Computed properties of KPdS6Br (P312)

This crystal was modelled from CsPdO6I (P312) by replacing I by Br, then replacing Cs by K, then replacing O by S.

How was it computed?
Our DFT code relaxed the cell in PBEsol, with our DFT code's soft PAW datasets, plane waves to 420 eV, Gaussian smearing of 0.1 eV. A copy was also relaxed with the machine-learned potential SevenNet-0.

Computing times, on virtual CPUs of a shared AMD EPYC server
Method | k-points | One run
PBEsol (our DFT code) | 6×6×5 | 27 s on 1 CPU
r2SCAN (GPAW) | 6×6×5 | not given
HSE06 (our DFT code) | 4×4×3 | 58 s on 2 CPUs
sX-LDA (VASP) | 4×4×3 | not given
SevenNet-0 | n/a | under 1 s on 1 CPU
PBEsol+DMFT (w2dynamics) | 8×8×4 | not given
One run is the wall time to compute the 9-atom cell from scratch, at fixed geometry with those k-points, plus any analysis of its bands, orbitals and charges, which differs between methods. DMFT's k-points and times are for primitive cells, which can have fewer atoms, and one run covers its bands and all the iterations of its loop.

The cell's proportions changed by 29% as it relaxed. A machine-learned potential finds that this structure, once disturbed, distorts and gains at least 498 meV per atom. The formation energy's elemental references include the Br2 molecule and the S8 molecule. The density of states is a broadened average over interpolated bands, and can be 20% or more from the value at the Fermi level itself.

Where are the atoms?
The crystal is trigonal (P312). Its primitive cell in POSCAR format:
KPdS6Br
1.0
5.5655 0 0
-2.7827 4.8199 0
0 0 8.6335
S Pd Br K
6 1 1 1
Direct
0.3094 0.9064 0.7166
0.0936 0.403 0.7166
0.597 0.6906 0.7166
0.0936 0.6906 0.2834
0.597 0.9064 0.2834
0.3094 0.403 0.2834
0.3333 0.6667 0.5
0.6667 0.3333 0.5
0 0 0

What does the calculation predict?
Property | Method and value
Formation energy (eV/atom) | PBEsol gives 0.198, SevenNet-0 gives 0.184
Volume per atom (Å³) | PBEsol gives 25.73, SevenNet-0 gives 35.88
Density of states at E_F (states/eV per atom) | PBEsol gives 0.73
Highest phonon at Γ (cm⁻¹) | PBEsol gives 379, SevenNet-0 gives 431

It has no band gap in PBEsol, and the states at the Fermi level are mainly S p. r2SCAN in the program GPAW disagrees on the density of states at E_F, giving 1.04 states/eV per atom. OptB88-vdW in the program VASP disagrees on the density of states at E_F, giving 1.00 states/eV per atom. PBEsol in the program Quantum ESPRESSO has no result, as its relaxation didn't settle in 14 steps. BEEF-vdW in the program VASP has no result, as it relaxes the crystal to another structure. Dynamical mean-field theory (PBEsol+DMFT in w2dynamics; U = 5.2 eV and J = 0.7 eV on Pd d; a static U of 3 eV on Br p and 3 eV on S p) describes the paramagnet at 600 K. Such results depend on U and J, and some true Mott insulators stay metals. The paramagnet is a Fermi liquid. It has a mass enhancement of 1.0 and no large unscreened d moment.

What is known of its stability?
At 0 K, PBEsol finds it unstable, with imaginary vibration at the zone centre (down to 286i cm⁻¹). In PBEsol it is unstable against its elements.